Relaxed structures: Fe5Co

One point defect at a time was put into Fe5Co: Fe vacancy (site 1 of 3); Co vacancy; Fe-on-Co antisite. The perfect cell has 24 atoms. Its lattice was held, and the atoms relaxed.

A neutral Fe vacancy (site 1 of 3) in Fe5Co (P4/mmm), 24-atom cell, spin-polarized, relaxed in PBEsol (VASP):
{"group": "I4/mmm", "cell": {"a": 5.592, "c": 16.791}, "sites": [["Co", "8f", 0.25, 0.25, 0.25], ["Fe", "2b", 0, 0, 0.5], ["Fe", "4c", 0, 0.5, 0], ["Fe", "4e", 0, 0, 0.1686], ["Fe", "4e", 0, 0, 0.3342], ["Fe", "8g", 0, 0.5, 0.166], ["Fe", "16m", 0.2433, 0.2433, 0.0804]]}

A neutral Co vacancy in Fe5Co (P4/mmm), 24-atom cell, spin-polarized, relaxed in PBEsol (VASP):
{"group": "I4/mmm", "cell": {"a": 5.592, "c": 16.791}, "sites": [["Co", "2a", 0, 0, 0], ["Co", "4c", 0, 0.5, 0], ["Fe", "4e", 0, 0, 0.1648], ["Fe", "4e", 0, 0, 0.331], ["Fe", "8f", 0.25, 0.25, 0.25], ["Fe", "8g", 0, 0.5, 0.1664], ["Fe", "16m", 0.2428, 0.2428, 0.419]]}

A neutral Fe-on-Co antisite in Fe5Co (P4/mmm), 24-atom cell, spin-polarized, relaxed in PBEsol (VASP):
{"group": "I4/mmm", "cell": {"a": 5.592, "c": 16.791}, "sites": [["Co", "2a", 0, 0, 0], ["Co", "4c", 0, 0.5, 0], ["Fe", "2b", 0, 0, 0.5], ["Fe", "4e", 0, 0, 0.1669], ["Fe", "4e", 0, 0, 0.3327], ["Fe", "8f", 0.25, 0.25, 0.25], ["Fe", "8g", 0, 0.5, 0.1672], ["Fe", "16m", 0.2499, 0.2499, 0.0832]]}
